Crystal record: BaAu3Cu2 (P6/mmm)

BaAu3Cu2 was modelled from BaPt3Cu2 (P6/mmm) by replacing Pt by Au.

Our DFT code relaxed the cell in r2SCAN, with our DFT code's soft PAW datasets, plane waves to 500 eV, Gaussian smearing of 0.1 eV. A copy was also relaxed with the hybrid HSE06 (our DFT code), PBEsol (our DFT code) and the machine-learned potential MACE-MPA-0.

Computing times, on virtual CPUs of a shared AMD EPYC server
Method | k-points | One run
r2SCAN (our DFT code) | 8×8×9 | 53 s on 1 CPU
r2SCAN (GPAW) | 8×8×9 | not given
PBEsol (our DFT code) | 8×8×9 | 34 s on 1 CPU
TM (VASP) | 8×8×9 | not given
r2SCAN (our DFT code, second run) | 8×8×9 | 33 s on 1 CPU
HSE06 (our DFT code) | 7×7×7 | 47 s on 6 CPUs
HSEsol (our DFT code) | 7×7×7 | 41 s on 6 CPUs
MACE-MPA-0 | n/a | under 1 s on 1 CPU
One run is the wall time to compute the 6-atom cell from scratch, at fixed geometry with those k-points, plus any analysis of its bands, orbitals and charges, which differs between methods.

HSE06 tends to make a metal's bands too wide and its moments too large, so a GGA is often nearer to measurement. The density of states is a broadened average over interpolated bands, and can be 20% or more from the value at the Fermi level itself.

The crystal is hexagonal, P6/mmm (No. 191), with a = 5.825 Å, c = 4.079 Å. Its sites are Cu 2c (1/3, 2/3, 0); Ba 1a (0, 0, 0); Au 3g (0, 1/2, 1/2).

Property | r2SCAN | HSE06 | PBEsol | MACE-MPA-0
Formation energy (eV/atom) | −0.362 | −0.332 | −0.323 | −0.315
Volume per atom (Å³) | 19.98 | 20.41 | 19.24 | 20.71
Bulk modulus (GPa) | 90 | n/a | 100 | 69
Density of states at E_F (states/eV per atom) | 0.46 | 0.47 | 0.47 | n/a
Shear modulus (GPa) | 22 | n/a | n/a | 23
Debye temperature from elasticity (K) | 170 | n/a | n/a | 174
Highest phonon at Γ (cm⁻¹) | n/a | 197 | 220 | 188

It has no band gap in r2SCAN. It has none in HSE06 or HSEsol either.

At 0 K, PBEsol finds no imaginary vibration at the zone centre, though HSE06 finds almost no stiffness against one strain.